Relaxed structures: Hf3TiS5Se3

In Hf3TiS5Se3, one Ti atom in 4 was replaced by Nb or Bi. All runs used one cell of 48 atoms, in which the atoms and the lattice relaxed.

Hf3TiS5Se3 (P3m1), relaxed in PBE+D3(BJ):
{"group": "P3m1", "cell": {"a": 3.599, "c": 23.333}, "sites": [["Hf", "1a", 0, 0, 0.2472], ["Hf", "1a", 0, 0, 0.5044], ["Hf", "1a", 0, 0, 0.749], ["S", "1b", "1/3", "2/3", 0.3098], ["S", "1b", "1/3", "2/3", 0.5659], ["S", "1c", "2/3", "1/3", 0.1846], ["S", "1c", "2/3", "1/3", 0.6876], ["S", "1c", "2/3", "1/3", 0.9409], ["Se", "1b", "1/3", "2/3", 0.0619], ["Se", "1b", "1/3", "2/3", 0.8201], ["Se", "1c", "2/3", "1/3", 0.4333], ["Ti", "1a", 0, 0, 0.9953]]}

Nb substituting for Ti in Hf3TiS5Se3 (P3m1), 1 in 4, spin-polarized, relaxed in PBE+D3(BJ):
{"group": "P3m1", "cell": {"a": 7.186, "c": 23.397}, "sites": [["Hf", "1a", 0, 0, 0.2476], ["Hf", "1a", 0, 0, 0.5044], ["Hf", "1a", 0, 0, 0.7486], ["Hf", "3d", 0.0001, 0.5, 0.7485], ["Hf", "3d", 0.5, 0, 0.5044], ["Hf", "3d", 0.5, 0, 0.2477], ["Nb", "1a", 0, 0, 0.995], ["S", "1b", "1/3", "2/3", 0.1852], ["S", "1b", "1/3", "2/3", 0.6871], ["S", "1b", "1/3", "2/3", 0.9405], ["S", "1c", "2/3", "1/3", 0.3102], ["S", "1c", "2/3", "1/3", 0.5658], ["S", "3d", 0.1666, 0.3333, 0.3102], ["S", "3d", 0.1667, 0.3333, 0.5658], ["S", "3d", 0.3333, 0.1667, 0.6871], ["S", "3d", 0.3334, 0.1667, 0.1851], ["S", "3d", 0.3363, 0.1682, 0.939], ["Se", "1b", "1/3", "2/3", 0.4334], ["Se", "1c", "2/3", "1/3", 0.062], ["Se", "1c", "2/3", "1/3", 0.8195], ["Se", "3d", 0.1667, 0.3335, 0.8196], ["Se", "3d", 0.1681, 0.3361, 0.0634], ["Se", "3d", 0.3333, 0.1667, 0.4334], ["Ti", "3d", 0.0013, 0.5006, 0.996]]}

Bi substituting for Ti in Hf3TiS5Se3 (P3m1), 1 in 4, spin-polarized, relaxed in PBE+D3(BJ):
{"group": "P3m1", "cell": {"a": 7.271, "c": 23.435}, "sites": [["Bi", "1a", 0, 0, 0.0052], ["Hf", "1a", 0, 0, 0.2488], ["Hf", "1a", 0, 0, 0.5047], ["Hf", "1a", 0, 0, 0.7475], ["Hf", "3d", 0.0002, 0.5001, 0.7473], ["Hf", "3d", 0.5, 0, 0.5047], ["Hf", "3d", 0.5002, 0.0004, 0.2496], ["S", "1b", "1/3", "2/3", 0.1887], ["S", "1b", "1/3", "2/3", 0.6868], ["S", "1b", "1/3", "2/3", 0.9385], ["S", "1c", "2/3", "1/3", 0.3114], ["S", "1c", "2/3", "1/3", 0.5652], ["S", "3d", 0.1662, 0.3324, 0.311], ["S", "3d", 0.1667, 0.3334, 0.5652], ["S", "3d", 0.3332, 0.1666, 0.6869], ["S", "3d", 0.3342, 0.1671, 0.1876], ["S", "3d", 0.3548, 0.1774, 0.9372], ["Se", "1b", "1/3", "2/3", 0.4345], ["Se", "1c", "2/3", "1/3", 0.0599], ["Se", "1c", "2/3", "1/3", 0.8174], ["Se", "3d", 0.1668, 0.3336, 0.8177], ["Se", "3d", 0.1869, 0.3738, 0.064], ["Se", "3d", 0.3333, 0.1666, 0.4345], ["Ti", "3d", 0.5023, 0.0046, 0.9915]]}
